Relaxed structures: Nb2TiVO8

In Nb2TiVO8, one O atom in 24 (site 1 of 4) was replaced by N, F or S. All runs used one cell of 36 atoms, in which the atoms and the lattice relaxed.

Nb2TiVO8 (Imm2), spin-polarized, relaxed in PBEsol:
{"group": "Imm2", "cell": {"a": 6.644, "b": 6.657, "c": 5.944}, "sites": [["Nb", "2a", 0, 0, 0.7384], ["Nb", "2b", 0, 0.5, 0.4891], ["O", "4c", 0.1982, 0, 0.0066], ["O", "4c", 0.2014, 0, 0.5024], ["O", "4d", 0, 0.2978, 0.2532], ["O", "4d", 0, 0.3009, 0.7518], ["Ti", "2a", 0, 0, 0.2482], ["V", "2b", 0, 0.5, 0.9964]]}

N substituting for O (site 1 of 4) in Nb2TiVO8 (Imm2), 1 in 24, spin-polarized, relaxed in r2SCAN:
36
Lattice="0 6.6493 0 6.6578 0 0.005 3.3222 3.3247 -9.0792" pbc="T T T"
V 6.665 3.325 -9.068
Nb 3.465 6.649 -8.95
O 7.985 3.325 -7.55
N 4.706 6.649 -7.584
O 8.668 6.649 -7.612
Nb 3.286 3.325 -7.478
O 5.329 3.325 -7.535
Ti 6.661 6.649 -7.538
O 3.317 4.624 -6.056
O 6.691 5.346 -6.063
V 3.319 6.649 -6.065
O 6.691 7.953 -6.063
O 3.317 8.674 -6.056
Nb 6.594 3.325 -5.994
O 5.301 3.325 -4.599
O 7.999 3.325 -4.599
Ti 3.264 3.325 -4.503
O 1.997 6.649 -4.513
O 4.648 6.649 -4.53
Nb 6.603 6.649 -4.447
O 3.302 2.022 -3.073
O 3.302 4.627 -3.073
O 6.655 1.303 -3.041
V 6.676 3.325 -3.004
O 6.655 5.347 -3.041
Nb 3.247 6.649 -2.986
O 5.304 3.325 -1.593
O 1.977 6.649 -1.562
O 4.664 6.649 -1.596
O 1.333 3.325 -1.498
Ti 6.595 6.649 -1.465
Nb 3.416 3.325 -1.419
O 6.639 1.277 -0.039
O 3.368 2.017 -0.012
O 3.368 4.633 -0.012
O 6.639 5.372 -0.039

N substituting for O (site 1 of 4) in Nb2TiVO8 (Imm2), 1 in 24, spin-polarized, relaxed in PBEsol:
36
Lattice="0 6.6347 0 6.6467 0 0.0044 3.3173 3.3173 -8.9403" pbc="T T T"
V 6.643 3.317 -8.925
Nb 3.423 6.635 -8.817
O 5.319 3.317 -7.459
O 7.962 3.317 -7.463
Nb 3.307 3.317 -7.388
N 4.664 6.635 -7.406
Ti 6.621 6.635 -7.446
O 8.66 6.635 -7.444
O 6.672 5.319 -5.983
V 3.323 6.635 -5.981
O 6.672 7.951 -5.983
Nb 6.629 3.317 -5.894
O 3.309 4.635 -5.949
O 3.309 8.635 -5.949
Ti 3.299 3.317 -4.461
O 5.299 3.317 -4.49
O 7.977 3.317 -4.483
O 1.997 6.635 -4.473
O 4.63 6.635 -4.485
Nb 6.625 6.635 -4.405
O 6.638 1.33 -2.999
O 3.304 2.003 -3.018
V 6.646 3.317 -2.951
O 3.304 4.631 -3.018
O 6.638 5.304 -2.999
Nb 3.285 6.635 -2.928
O 5.311 3.317 -1.569
O 1.318 3.317 -1.508
O 1.971 6.635 -1.507
O 4.652 6.635 -1.526
Ti 6.619 6.635 -1.464
Nb 3.382 3.317 -1.426
O 6.627 1.297 -0.038
O 3.349 1.984 -0.014
O 3.349 4.651 -0.014
O 6.627 5.338 -0.038

F substituting for O (site 1 of 4) in Nb2TiVO8 (Imm2), 1 in 24, spin-polarized, relaxed in r2SCAN:
36
Lattice="0 6.6544 0 6.7379 0 0.0022 3.3661 3.3272 -9.0441" pbc="T T T"
O 3.373 4.679 -8.992
O 6.725 5.374 -9.036
O 6.725 7.935 -9.036
O 3.373 8.63 -8.992
F 4.717 6.654 -7.572
O 8.786 6.654 -7.566
Nb 3.486 3.327 -7.519
O 5.408 3.327 -7.526
O 8.107 3.327 -7.499
Ti 6.914 6.654 -7.519
O 6.735 5.361 -6.079
O 6.735 7.948 -6.079
Nb 6.878 3.327 -6.007
O 3.391 4.619 -5.996
V 3.336 6.654 -5.964
O 3.391 8.69 -5.996
Ti 3.499 3.327 -4.575
O 5.405 3.327 -4.592
O 8.102 3.327 -4.574
O 1.999 6.654 -4.458
O 4.704 6.654 -4.483
Nb 6.655 6.654 -4.412
V 6.729 3.327 -3.058
O 6.725 1.334 -3.021
O 3.365 2.03 -3.018
O 3.365 4.625 -3.018
O 6.725 5.321 -3.021
Nb 3.272 6.654 -2.95
O 1.308 3.327 -1.484
Nb 3.253 3.327 -1.459
O 5.335 3.327 -1.531
O 1.987 6.654 -1.542
O 4.727 6.654 -1.549
Ti 6.656 6.654 -1.528
Nb 6.587 3.327 -0.149
V 3.392 0 0

F substituting for O (site 1 of 4) in Nb2TiVO8 (Imm2), 1 in 24, spin-polarized, relaxed in PBEsol:
36
Lattice="0 6.6302 0 6.7195 0 -0.0031 3.3639 3.3151 -8.9081" pbc="T T T"
V 6.734 3.315 -8.867
O 6.718 5.305 -8.904
O 6.718 7.955 -8.904
Nb 3.391 3.315 -7.35
O 5.381 3.315 -7.434
O 8.088 3.315 -7.428
F 4.703 6.63 -7.439
Ti 6.922 6.63 -7.432
O 8.793 6.63 -7.435
O 6.717 5.327 -5.993
O 6.717 7.934 -5.993
Nb 6.743 3.315 -5.913
O 3.376 4.668 -5.947
O 3.376 8.592 -5.947
V 3.317 6.63 -5.807
Ti 3.382 3.315 -4.457
O 5.376 3.315 -4.496
O 8.08 3.315 -4.487
O 1.986 6.63 -4.432
O 4.707 6.63 -4.442
Nb 6.686 6.63 -4.392
O 3.355 1.998 -3.012
V 6.723 3.315 -3.011
O 3.355 4.633 -3.012
O 6.716 1.332 -2.939
O 6.716 5.298 -2.939
Nb 3.346 6.63 -2.868
O 5.323 3.315 -1.562
O 1.333 3.315 -1.515
O 2.006 6.63 -1.468
O 4.719 6.63 -1.475
Ti 6.711 6.63 -1.506
Nb 3.284 3.315 -1.434
Nb 6.604 3.315 -0.16
O 0.019 1.345 0
O 0.019 5.285 0

S substituting for O (site 1 of 4) in Nb2TiVO8 (Imm2), 1 in 24, spin-polarized, relaxed in r2SCAN:
36
Lattice="0 6.6366 0 6.8778 0 -0.0029 3.4428 3.3183 -9.1115" pbc="T T T"
V 6.93 3.318 -9.076
O 9.094 6.637 -7.683
O 8.292 3.318 -7.589
S 4.953 6.637 -7.576
Nb 3.342 3.318 -7.5
O 5.508 3.318 -7.535
Ti 7.282 6.637 -7.533
Nb 6.756 3.318 -6.067
O 3.387 4.602 -6.052
O 7.045 5.338 -6.076
O 7.045 7.935 -6.076
O 3.387 8.671 -6.052
V 3.362 6.637 -5.934
O 5.561 3.318 -4.653
O 8.257 3.318 -4.58
Ti 3.222 3.318 -4.539
O 4.809 6.637 -4.52
Nb 6.718 6.637 -4.461
O 2.017 6.637 -4.419
O 6.852 1.286 -3.05
O 3.416 2.022 -3.072
O 3.416 4.615 -3.072
O 6.852 5.351 -3.05
V 6.906 3.318 -3.047
Nb 3.248 6.637 -2.95
O 5.459 3.318 -1.65
O 4.798 6.637 -1.593
O 1.431 3.318 -1.537
O 2.065 6.637 -1.519
Ti 6.666 6.637 -1.504
Nb 3.502 3.318 -1.43
Nb 6.883 3.318 -0.211
O 6.785 1.283 -0.092
O 6.785 5.353 -0.092
O 3.587 2.026 -0.025
O 3.587 4.611 -0.025

S substituting for O (site 1 of 4) in Nb2TiVO8 (Imm2), 1 in 24, spin-polarized, relaxed in PBEsol:
36
Lattice="0 6.6141 0 6.8309 0 -0.0002 3.4158 3.307 -8.9764" pbc="T T T"
V 6.861 3.307 -8.918
O 5.45 3.307 -7.463
O 8.216 3.307 -7.503
Ti 7.219 6.614 -7.452
O 9.052 6.614 -7.507
Nb 3.346 3.307 -7.4
S 4.911 6.614 -7.448
Nb 6.742 3.307 -5.96
O 3.352 4.624 -5.966
O 6.986 5.304 -5.997
O 6.986 7.924 -5.997
O 3.352 8.604 -5.966
V 3.357 6.614 -5.806
O 5.488 3.307 -4.551
Ti 3.25 3.307 -4.475
O 8.181 3.307 -4.491
O 4.772 6.614 -4.465
O 1.984 6.614 -4.379
Nb 6.732 6.614 -4.417
O 6.803 1.32 -2.997
O 3.39 2.001 -3.035
V 6.844 3.307 -2.992
O 3.39 4.614 -3.035
O 6.803 5.294 -2.997
Nb 3.291 6.614 -2.89
O 5.398 3.307 -1.67
O 1.403 3.307 -1.561
O 2.044 6.614 -1.46
O 4.758 6.614 -1.528
Ti 6.694 6.614 -1.488
Nb 3.436 3.307 -1.425
Nb 6.793 3.307 -0.2
O 6.739 1.294 -0.076
O 6.739 5.32 -0.076
O 3.544 1.981 -0.019
O 3.544 4.633 -0.019
